CdZnNF (P3m1)

The starting structure is that of CdZnS2 (P3m1), with S replaced by equal parts of N and F in one ordered arrangement.

We optimised the atoms and lattice with plane-wave PBEsol in VASP, keeping the symmetry. For comparison we relaxed it with the machine-learned potential SevenNet-0.

Computing times, on virtual CPUs of a shared server
Method | k-points | One run
PBEsol (VASP) | 12×12×6 | 76 s on 1 CPU
SevenNet-0 | n/a | under 1 s on 1 CPU
One run is the wall time to compute the 4-atom cell from scratch, at fixed geometry with those k-points, plus any analysis of its bands, orbitals and charges, which differs between methods.

The density of states is a broadened average over interpolated bands, and can be 20% or more from the value at the Fermi level itself. The Fermi velocity is from interpolated bands, which at times puts it 10 to 20% too low.

The crystal is trigonal (P3m1). Its primitive cell in extended XYZ format, in Å:
4
Lattice="3.3921 0 0 -1.696 2.9376 0 0 0 5.8991" pbc="T T T"
N 0 1.958 5.35
F 0 0 2.019
Zn 0 0 5.637
Cd 0 1.958 3.229

At 0 K, PBEsol finds no imaginary vibration at the zone centre.

Property | PBEsol | SevenNet-0
Formation energy (eV/atom) | −0.586 | −0.583
Volume per atom (Å³) | 14.70 | 16.45
Bulk modulus (GPa) | 82 | 35
Density of states at E_F (states/eV per atom) | 0.21 | n/a
Shear modulus (GPa) | 19 | 15
Debye temperature from elasticity (K) | 245 | 220
Highest phonon at Γ (cm⁻¹) | 489 | 448
Mean Fermi velocity (10⁵ m/s) | 2.9 | n/a

It has no band gap in PBEsol.